Li8TeS3 (Pm-3m)

This crystal was derived from Li2S (Fm-3m) by replacing 25% of the S by Te in an ordered pattern.

PBEsol: plane-wave DFT (VASP), gave the structure
PET-OMAD-S: machine-learned potential, relaxed for itself
r2SCAN+D3(BJ): meta-GGA DFT (GPAW), at the PBEsol geometry

Computing times, on virtual CPUs of a shared server
Method | k-points | One run
PBEsol (VASP) | 4×4×4 | not given
r2SCAN+D3(BJ) (GPAW) | 4×4×4 | 68 s on 2 CPUs
PET-OMAD-S | n/a | under 1 s on 1 CPU
One run is the wall time to compute the 12-atom cell from scratch, at fixed geometry with those k-points, plus any analysis of its bands, orbitals and charges, which differs between methods.

Spin-orbit coupling is left out of the properties listed below, though the crystal holds Te. The thermal expansion is from quasi-harmonic theory to first order, for the perfect crystal. Against 85 measured crystals, PBEsol's mean coefficient was typically 8% off in insulators and 12% in metals, mostly too low, and one time in ten a quarter off or more. The phonons were computed in supercells, with k-meshes of their own. The learned potential's expansion is only a rough guide: typically 10% off PBEsol's, and at times a third or more. The heat capacity is that of harmonic phonons and any free electrons at the static lattice, with the work of expansion. Against 97 measured crystals, PBEsol's heat capacity was typically 1.5% off, and one time in ten 5% or more.

Cubic, Pm-3m (No. 221), with a = 5.863 Å
Li 8g (0.261, 0.261, 0.261)
Te 1a (0, 0, 0)
S 3c (0, 1/2, 1/2)

At 0 K, PBEsol finds no imaginary vibration at the zone centre. Its PBEsol energy of mixing from Li2S and Li2Te in the Fm-3m structure is +36 meV/atom.

Property | Method and value
Band gap (eV) | PBEsol gives 2.36, r2SCAN+D3(BJ) gives 2.97
Volume per atom (Å³) | PBEsol gives 16.80, PET-OMAD-S gives 16.76
Mean linear thermal expansion coefficient at 300 K (10⁻⁶/K) | PBEsol gives 24.4, PET-OMAD-S gives 29.5
Heat capacity at constant pressure at 300 K (J/(K·mol of atoms)) | PBEsol gives 22.0, PET-OMAD-S gives 22.3

In PBEsol the gap is direct in this ordered cell; the valence edge is mainly S p and Te p.